Relaxed structures: Na2MnSnTe4

Shear strain was applied to Na2MnSnTe4 between [010] and [100]. The strain is the decrease of the right angle between them, in hundredths of a radian. Indices refer to the conventional cell of the ordered crystal (Cm). On the hexagonal axes of the simpler crystal in which Mn and Sn aren't told apart, [010] is of the type <11-20>. Only the atoms relaxed in the strained cells.

Na2MnSnTe4 (Cm), +1.8% shear strain between [010] and [100], spin-polarized, relaxed in PBE (GPAW):
8
Lattice="4.2045 0.0378 0 -0.0089 -0.9891 -7.2207 -2.0318 7.7935 0.0037" pbc="T T T"
Mn 2.168 6.817 -7.195
Te 0.076 5.376 -5.927
Te -0.019 0.944 -5.21
Na 2.12 3.344 -4.242
Sn 0.059 7.267 -3.589
Te 2.174 5.83 -1.946
Te 2.104 1.388 -1.274
Na 0.039 3.745 -0.638

Na2MnSnTe4 (Cm), +3.6% shear strain between [010] and [100], spin-polarized, relaxed in PBE (GPAW):
8
Lattice="4.2045 0.0756 0 -0.0178 -0.9891 -7.2207 -1.9615 7.7746 0.0037" pbc="T T T"
Mn -1.97 6.761 -7.199
Te 0.152 5.378 -5.932
Te -0.037 0.942 -5.214
Na 2.134 3.36 -4.229
Sn 0.118 7.266 -3.592
Te 2.247 5.85 -1.948
Te 2.107 1.407 -1.279
Na 0.078 3.748 -0.627

Na2MnSnTe4 (Cm), +5.4% shear strain between [010] and [100], spin-polarized, relaxed in PBE (GPAW):
8
Lattice="4.2045 0.1134 0.0001 -0.0266 -0.9891 -7.2207 -1.8911 7.7557 0.0037" pbc="T T T"
Mn -1.902 6.743 -7.206
Te 0.233 5.381 -5.94
Te -0.056 0.939 -5.22
Na 2.143 3.371 -4.203
Sn 0.178 7.264 -3.598
Te 2.32 5.87 -1.954
Te 2.108 1.426 -1.287
Na 0.117 3.754 -0.611
